Relaxed structures: TiTaAlC

Films of TiTaAlC with (11-20) faces were cut to different thicknesses. Each has the bulk's composition, and bare surfaces. The in-plane lattice was held at the bulk's, and all atoms relaxed.

The (11-20) surface of TiTaAlC (P63mc), 4.6 Å film, relaxed in PBE:
24
Lattice="13.862 0 0 0 5.322 0 0 0 16.07" pbc="T T F"
C 0.05 2.633 6.511
C 6.981 2.689 6.511
Al 3.477 0.694 6.636
Ti 8.052 0.991 6.564
Ti 1.121 4.331 6.564
Al 10.408 4.628 6.636
Ta 12.661 1.017 6.672
Ta 5.73 4.305 6.672
C 7.006 0.01 8.035
Ti 1.225 1.735 8.035
Ta 5.745 1.788 8.035
Al 10.321 1.878 8.035
Al 3.39 3.444 8.035
Ta 12.676 3.534 8.035
Ti 8.156 3.587 8.035
C 0.075 5.312 8.035
Al 3.477 0.694 9.434
Ta 12.661 1.017 9.398
Ta 5.73 4.305 9.398
Al 10.408 4.628 9.434
Ti 8.052 0.991 9.506
Ti 1.121 4.331 9.506
C 0.05 2.633 9.559
C 6.981 2.689 9.559

The (11-20) surface of TiTaAlC (P63mc), 6.1 Å film, relaxed in PBE:
32
Lattice="13.862 0 0 0 5.322 0 0 0 17.605" pbc="T T F"
Ti 8.025 0.964 6.491
C 0.032 2.643 6.53
C 6.963 2.679 6.53
Ti 1.094 4.358 6.491
Ta 12.719 0.981 6.57
Ta 5.788 4.341 6.57
Al 3.458 0.65 6.859
Al 10.389 4.672 6.859
Al 10.368 1.889 7.87
Al 3.437 3.433 7.87
C 0.049 0.002 7.995
Ta 5.742 1.772 8.043
Ta 12.673 3.55 8.043
C 6.98 5.32 7.995
Ti 1.194 1.77 8.064
Ti 8.125 3.552 8.064
Ti 8.125 0.891 9.541
Ti 1.194 4.431 9.541
Ta 12.673 0.889 9.562
C 0.049 2.663 9.61
C 6.98 2.659 9.61
Ta 5.742 4.433 9.562
Al 3.437 0.772 9.735
Al 10.368 4.55 9.735
Al 10.389 2.011 10.746
Al 3.458 3.311 10.746
Ta 5.788 1.68 11.035
Ta 12.719 3.642 11.035
C 6.963 0.018 11.075
Ti 1.094 1.697 11.115
Ti 8.025 3.625 11.115
C 0.032 5.304 11.075

The (11-20) surface of TiTaAlC (P63mc), 7.7 Å film, relaxed in PBE:
40
Lattice="13.862 0 0 0 5.322 0 0 0 19.1401" pbc="T T F"
Ti 8.048 0.956 6.52
C 0.03 2.643 6.503
C 6.961 2.679 6.503
Ti 1.117 4.366 6.52
Ta 12.703 0.977 6.578
Ta 5.772 4.345 6.578
Al 3.456 0.701 6.76
Al 10.387 4.621 6.76
C 0.046 0.003 8.009
Ti 1.196 1.761 7.995
Ta 5.736 1.774 7.983
Al 10.37 1.849 7.95
Al 3.439 3.473 7.95
Ta 12.667 3.548 7.983
Ti 8.127 3.561 7.995
C 6.977 5.319 8.009
Al 3.451 0.948 9.57
Ti 8.103 0.875 9.57
Ta 12.663 0.895 9.57
C 0.044 2.67 9.57
C 6.975 2.652 9.57
Ti 1.172 4.447 9.57
Ta 5.732 4.427 9.57
Al 10.382 4.374 9.57
C 0.046 0.003 11.131
Ti 1.196 1.761 11.145
Ti 8.127 3.561 11.145
C 6.977 5.319 11.131
Ta 5.736 1.774 11.157
Al 10.37 1.849 11.19
Al 3.439 3.473 11.19
Ta 12.667 3.548 11.157
Al 3.456 0.701 12.38
Al 10.387 4.621 12.38
Ti 8.048 0.956 12.62
Ta 12.703 0.977 12.563
C 0.03 2.643 12.637
C 6.961 2.679 12.637
Ta 5.772 4.345 12.563
Ti 1.117 4.366 12.62
